Crystal record: TaV2Mn3Sn2 (Amm2)

TaV2Mn3Sn2 was derived from V3Mn3Sn2 (P-6m2; itself made from Mn3Sn by substitution) by replacing 33.3% of the V by Ta in an ordered pattern.

How was it computed?
Structure relaxed by PBEsol in the program VASP. Relaxed separately: the machine-learned potential PET-OMat-S.

Computing times, on virtual CPUs of a shared server
Method | k-points | One run
PBEsol (VASP) | 8×8×9 | 3.4 min on 12 CPUs
LAK (VASP) | 8×8×9 | 31 min on 16 CPUs
PET-OMat-S | n/a | under 1 s on 1 CPU
One run is the wall time to compute the 8-atom cell from scratch, at fixed geometry with those k-points, plus any analysis of its bands, orbitals and charges, which differs between methods.

The density of states is a broadened average over interpolated bands, and can be 20% or more from the value at the Fermi level itself. The formation energy's elemental references include antiferromagnetic fcc Mn. The spins were started parallel, and another order may lie lower.

Where are the atoms?
The crystal is orthorhombic (Amm2). Its primitive cell in extended XYZ format, in Å:
8
Lattice="5.8512 0 0 -2.9256 4.5686 0 0 0 4.3808" pbc="T T T"
Ta 2.926 3.326 2.19
V 1.337 0.935 2.19
V 4.514 0.935 2.19
Mn 0 1.166 0
Mn 1.529 3.662 0
Mn -1.529 3.662 0
Sn 2.926 1.34 0
Sn 0 3.248 2.19

What does the calculation predict?
Property | Method and value
Formation energy (eV/atom) | PBEsol gives 0.026, PET-OMat-S gives 0.028
Spin moment per atom (μB) | PBEsol gives 0.59
Volume per atom (Å³) | PBEsol gives 14.64, PET-OMat-S gives 15.56
Bulk modulus (GPa) | PET-OMat-S gives 99
Density of states within 0.4 eV of E_F (states/eV per atom) | PBEsol gives 0.96

It has no band gap in PBEsol, and the states at the Fermi level are mainly Mn d and V d.

What is known of its stability?
At 0 K, PET-OMat-S finds no imaginary vibration in a supercell of 64 atoms. In PBEsol it is unstable against its elements.